Relaxed structures: SnTeS4

Shear strain was applied to SnTeS4 between [100] and [010]. The strain is the decrease of the right angle between them, in hundredths of a radian. Indices refer to the conventional cell of the ordered crystal (P2/m). Only the atoms relaxed in the strained cells.

SnTeS4 (P2/m), relaxed in HSE06+D3 (VASP):
{"group": "P2/m", "cell": {"a": 6.078, "b": 3.706, "c": 6.447, "beta": 90.0}, "sites": [["S", "2m", 0.247, 0, 0.3228], ["S", "2n", 0.2407, 0.5, 0.8433], ["Sn", "1a", 0, 0, 0], ["Te", "1f", 0, 0.5, 0.5]]}

SnTeS4 (P2/m), relaxed in rev-vdW-DF2 (VASP):
{"group": "P2/m", "cell": {"a": 5.846, "b": 3.749, "c": 6.504, "beta": 90.24}, "sites": [["S", "2m", 0.2646, 0, 0.6779], ["S", "2n", 0.2568, 0.5, 0.1573], ["Sn", "1a", 0, 0, 0], ["Te", "1f", 0, 0.5, 0.5]]}

SnTeS4 (P2/m), +1.5% shear strain between [100] and [010], relaxed in HSE06+D3 (VASP):
{"group": "P-1", "cell": {"a": 3.707, "b": 6.072, "c": 6.447, "alpha": 90.03, "beta": 90.0, "gamma": 90.86}, "sites": [["S", "2i", 0.0059, 0.2472, 0.3229], ["S", "2i", 0.4946, 0.7592, 0.1566], ["Sn", "1a", 0, 0, 0], ["Te", "1f", 0.5, 0, 0.5]]}

SnTeS4 (P2/m), +1.5% shear strain between [100] and [010], relaxed in rev-vdW-DF2 (VASP):
{"group": "P-1", "cell": {"a": 3.749, "b": 5.846, "c": 6.505, "alpha": 89.77, "beta": 90.0, "gamma": 89.14}, "sites": [["S", "2i", 0.0059, 0.7354, 0.6779], ["S", "2i", 0.4956, 0.2568, 0.8428], ["Sn", "1a", 0, 0, 0], ["Te", "1f", 0.5, 0, 0.5]]}

SnTeS4 (P2/m), +1.5% shear strain between [100] and [010], relaxed in r2SCAN+D3(BJ) (VASP):
{"group": "P-1", "cell": {"a": 3.721, "b": 5.934, "c": 6.471, "alpha": 89.96, "beta": 90.0, "gamma": 89.14}, "sites": [["S", "2i", 0.0059, 0.7435, 0.6782], ["S", "2i", 0.4952, 0.2491, 0.8437], ["Sn", "1a", 0, 0, 0], ["Te", "1f", 0.5, 0, 0.5]]}

SnTeS4 (P2/m), +3% shear strain between [100] and [010], relaxed in HSE06+D3 (VASP):
{"group": "P-1", "cell": {"a": 3.707, "b": 6.073, "c": 6.447, "alpha": 90.03, "beta": 90.0, "gamma": 91.72}, "sites": [["S", "2i", 0.0119, 0.2472, 0.323], ["S", "2i", 0.4893, 0.7592, 0.1566], ["Sn", "1a", 0, 0, 0], ["Te", "1f", 0.5, 0, 0.5]]}

SnTeS4 (P2/m), +3% shear strain between [100] and [010], relaxed in rev-vdW-DF2 (VASP):
{"group": "P-1", "cell": {"a": 3.75, "b": 5.847, "c": 6.505, "alpha": 89.77, "beta": 89.99, "gamma": 88.28}, "sites": [["S", "2i", 0.0118, 0.7354, 0.6778], ["S", "2i", 0.491, 0.2568, 0.8428], ["Sn", "1a", 0, 0, 0], ["Te", "1f", 0.5, 0, 0.5]]}

SnTeS4 (P2/m), +3% shear strain between [100] and [010], relaxed in r2SCAN+D3(BJ) (VASP):
{"group": "P-1", "cell": {"a": 3.721, "b": 5.935, "c": 6.471, "alpha": 89.96, "beta": 90.0, "gamma": 88.28}, "sites": [["S", "2i", 0.0118, 0.7435, 0.6781], ["S", "2i", 0.4902, 0.2491, 0.8437], ["Sn", "1a", 0, 0, 0], ["Te", "1f", 0.5, 0, 0.5]]}

SnTeS4 (P2/m), +4.5% shear strain between [100] and [010], relaxed in HSE06+D3 (VASP):
{"group": "P-1", "cell": {"a": 3.707, "b": 6.073, "c": 6.447, "alpha": 90.03, "beta": 90.01, "gamma": 92.58}, "sites": [["S", "2i", 0.0179, 0.2472, 0.323], ["S", "2i", 0.484, 0.7591, 0.1566], ["Sn", "1a", 0, 0, 0], ["Te", "1f", 0.5, 0, 0.5]]}

SnTeS4 (P2/m), +4.5% shear strain between [100] and [010], relaxed in rev-vdW-DF2 (VASP):
{"group": "P-1", "cell": {"a": 3.75, "b": 5.847, "c": 6.505, "alpha": 89.77, "beta": 89.99, "gamma": 87.42}, "sites": [["S", "2i", 0.0177, 0.7354, 0.6776], ["S", "2i", 0.4865, 0.2568, 0.8429], ["Sn", "1a", 0, 0, 0], ["Te", "1f", 0.5, 0, 0.5]]}

SnTeS4 (P2/m), +4.5% shear strain between [100] and [010], relaxed in r2SCAN+D3(BJ) (VASP):
{"group": "P-1", "cell": {"a": 3.722, "b": 5.935, "c": 6.471, "alpha": 89.96, "beta": 89.99, "gamma": 87.42}, "sites": [["S", "2i", 0.0177, 0.7435, 0.678], ["S", "2i", 0.4853, 0.2491, 0.8438], ["Sn", "1a", 0, 0, 0], ["Te", "1f", 0.5, 0, 0.5]]}
